EuTm2O4 (Pnma)

The starting structure is Materials Project mp-1212784.

Method
VASP relaxed the atoms and the lattice in PBE+U, with PBE PAW potentials (O, Eu, Tm_3), a 520 eV cutoff, Gaussian smearing of 0.05 eV, U = 6 eV on Eu f and 2×7×2 k-points along the computed cell's own vectors. The spins are collinear and spin–orbit coupling is left out, so no moment has an orbital part. An atom's moment is the part within a sphere round it, so the atoms' moments needn't add up to the cell's. In a test, a search of spin orders like the one below ended with antiparallel spins for three in four known antiferromagnets, and with parallel ones for seven in eight ferromagnets.

Computing times, on virtual CPUs of a shared server
Method | k-points | Work | Runs | Total CPU time
PBE+U (VASP) | 2×7×2 | 1 cell of 28 atoms, relaxed | 4 | 17 h
A total includes any relaxation, mostly from another method's geometry, and further runs for band edges, spin states, other properties or references, whose cells and meshes can differ.

The 4f electrons of Tm are frozen in the core, as in Tm³⁺, so no computed moment includes theirs. By Hund's rules the free ion has 7 μB, from spin and orbit together, and a crystal's field can lower that. The PBE+U formation energy is against the pure elements, each relaxed by the same method. It includes the fitted corrections of Wang et al. (2021) that the Materials Project uses: −0.687 eV for each O. In a test on known compounds, such values lay typically 0.05 eV per atom from measured enthalpies, and over 0.18 in one case of ten. It doesn't show whether the crystal is stable against other compounds.

Structure
The crystal is orthorhombic (Pnma). Its 28-atom cell in fractional coordinates:
a, b, c = 10.055, 3.372, 11.847 Å; α, β, γ = 90°, 90°, 90°
O 0.4822 0.25 0.7836
O 0.5178 0.75 0.2164
O 0.0178 0.75 0.2836
O 0.9822 0.25 0.7164
O 0.0756 0.25 0.0761
O 0.9244 0.75 0.9239
O 0.4244 0.75 0.5761
O 0.5756 0.25 0.4239
O 0.2906 0.25 0.3305
O 0.7094 0.75 0.6695
O 0.2094 0.75 0.8305
O 0.7906 0.25 0.1695
O 0.3776 0.25 0.0205
O 0.6224 0.75 0.9795
O 0.1224 0.75 0.5205
O 0.8776 0.25 0.4795
Eu 0.2463 0.25 0.6491
Eu 0.7537 0.75 0.3509
Eu 0.2537 0.75 0.1491
Eu 0.7463 0.25 0.8509
Tm 0.0782 0.25 0.3902
Tm 0.9218 0.75 0.6098
Tm 0.4218 0.75 0.8902
Tm 0.5782 0.25 0.1098
Tm 0.574 0.25 0.6124
Tm 0.426 0.75 0.3876
Tm 0.926 0.75 0.1124
Tm 0.074 0.25 0.8876

Spin moments in μB, without the 4f electrons of Tm, in the same order of atoms:
PBE+U: −0.01 −0.01 −0.01 −0.01 −0.02 −0.02 −0.02 −0.02 −0.02 −0.02 −0.02 −0.02 −0.02 −0.02 −0.02 −0.02 6.73 6.73 6.73 6.73 0.01 0.01 0.01 0.01 0.01 0.01 0.01 0.01

Results
Property | Method and value
Net spin moment of the 28-atom cell, without the 4f electrons of Tm | PBE+U gives 28.00 μB
Formation energy | PBE+U gives −3.799 eV/atom
Volume | PBE+U gives 14.35 Å³ per atom

In PBE+U the state given has parallel spins, and a gap at the computed k-points. Its spins started with sizes of 7 μB on Eu. The crystal was first relaxed from a start with parallel spins, and two other patterns of signs were then tried at that geometry. The first state is the one given. The nearest other had antiparallel spins that cancel, and lay within 1 meV per atom of Eu of it, above or below. So small a difference leaves the true order open. The relaxation kept the symmetry of the atoms and their starting spins. Any distortions of under 0.02 Å were then averaged out.